Relaxed structures: NbSSe

In a sheet of NbSSe, one Se atom in 12 was replaced by P, Te or Bi. All runs used one cell of 36 atoms, in which the atoms and the in-plane lattice relaxed.

P substituting for Se in a sheet of NbSSe, 1 in 12, relaxed in PBEsol (GPAW):
36
Lattice="-10.062 -5.8093 0 10.062 -5.8093 0 0 0 16.242" pbc="T T F"
S 0 -9.682 6.402
S -3.362 -9.659 6.506
S 3.362 -9.659 6.506
S -5.061 -6.76 6.533
S -1.701 -6.783 6.506
S 1.701 -6.783 6.506
S 5.061 -6.76 6.533
S -3.354 -3.873 6.523
S 0 -3.908 6.533
S 3.354 -3.873 6.523
S -1.661 -0.987 6.506
S 1.661 -0.987 6.506
Nb 0 -11.538 8.011
Nb -1.607 -8.754 8.011
Nb 1.607 -8.754 8.011
Nb -5.031 -8.706 8.016
Nb 5.031 -8.706 8.016
Nb 0 -5.892 8.008
Nb -6.78 -5.768 8.008
Nb -3.361 -5.813 8.016
Nb 3.361 -5.813 8.016
Nb 6.78 -5.768 8.008
Nb -1.67 -2.909 8.016
Nb 1.67 -2.909 8.016
P 0 -9.682 9.63
Se -3.345 -9.673 9.742
Se 3.345 -9.673 9.742
Se -5.056 -6.763 9.73
Se -1.68 -6.79 9.742
Se 1.68 -6.79 9.742
Se 5.056 -6.763 9.73
Se -3.354 -3.873 9.739
Se 0 -3.901 9.73
Se 3.354 -3.873 9.739
Se -1.665 -0.965 9.742
Se 1.665 -0.965 9.742

Te substituting for Se in a sheet of NbSSe, 1 in 12, relaxed in PBEsol (GPAW):
36
Lattice="-10.0892 -5.825 0 10.0892 -5.825 0 0 0 16.242" pbc="T T F"
S -3.358 -9.682 6.505
S 0 -9.708 6.505
S 3.358 -9.682 6.505
S -5.071 -6.781 6.513
S -1.702 -6.813 6.505
S 1.702 -6.813 6.505
S 5.071 -6.781 6.513
S -3.363 -3.883 6.494
S 0 -3.914 6.513
S 3.363 -3.883 6.494
S -1.656 -0.98 6.505
S 1.656 -0.98 6.505
Nb 0 -11.614 8.011
Nb -1.65 -8.756 8.011
Nb 1.65 -8.756 8.011
Nb 0 -5.876 7.996
Nb -6.77 -5.8 7.996
Nb -3.369 -5.822 7.993
Nb 3.369 -5.822 7.993
Nb 6.77 -5.8 7.996
Nb -5.039 -2.909 7.993
Nb -1.681 -2.919 7.993
Nb 1.681 -2.919 7.993
Nb 5.039 -2.909 7.993
Se -5.06 -6.787 9.709
Se -1.696 -6.781 9.724
Se 1.696 -6.781 9.724
Se 5.06 -6.787 9.709
Se -6.706 -3.878 9.724
Se -3.363 -3.883 9.716
Se 0 -3.901 9.709
Se 3.363 -3.883 9.716
Se 6.706 -3.878 9.724
Se -1.687 -0.991 9.724
Se 1.687 -0.991 9.724
Te 0 -9.708 10.047

Bi substituting for Se in a sheet of NbSSe, 1 in 12, relaxed in PBEsol (GPAW):
36
Lattice="-10.0122 -5.7806 0 10.0122 -5.7806 0 0 0 16.242" pbc="T T F"
S 0 -9.634 6.37
S -1.685 -6.734 6.45
S 1.685 -6.734 6.45
S -6.658 -3.845 6.45
S 6.658 -3.845 6.45
S -1.67 -0.982 6.45
S 1.67 -0.982 6.45
S -5.019 -6.736 6.529
S 5.019 -6.736 6.529
S 0 -3.869 6.529
S -3.337 -3.854 6.581
S 3.337 -3.854 6.581
Nb 0 -11.532 7.875
Nb -1.643 -8.686 7.875
Nb 1.643 -8.686 7.875
Nb -4.954 -8.653 8.035
Nb 4.954 -8.653 8.035
Nb -6.724 -5.752 7.997
Nb -3.326 -5.835 8.035
Nb 0 -5.837 7.997
Nb 3.326 -5.835 8.035
Nb 6.724 -5.752 7.997
Nb -1.627 -2.854 8.035
Nb 1.627 -2.854 8.035
Se -3.26 -9.637 9.73
Se 3.26 -9.637 9.73
Se -1.628 -6.81 9.73
Se 1.628 -6.81 9.73
Se -8.38 -6.676 9.73
Se -5.04 -6.725 9.749
Se 5.04 -6.725 9.749
Se 8.38 -6.676 9.73
Se -3.337 -3.854 9.728
Se 0 -3.892 9.749
Se 3.337 -3.854 9.728
Bi 0 -9.634 10.264
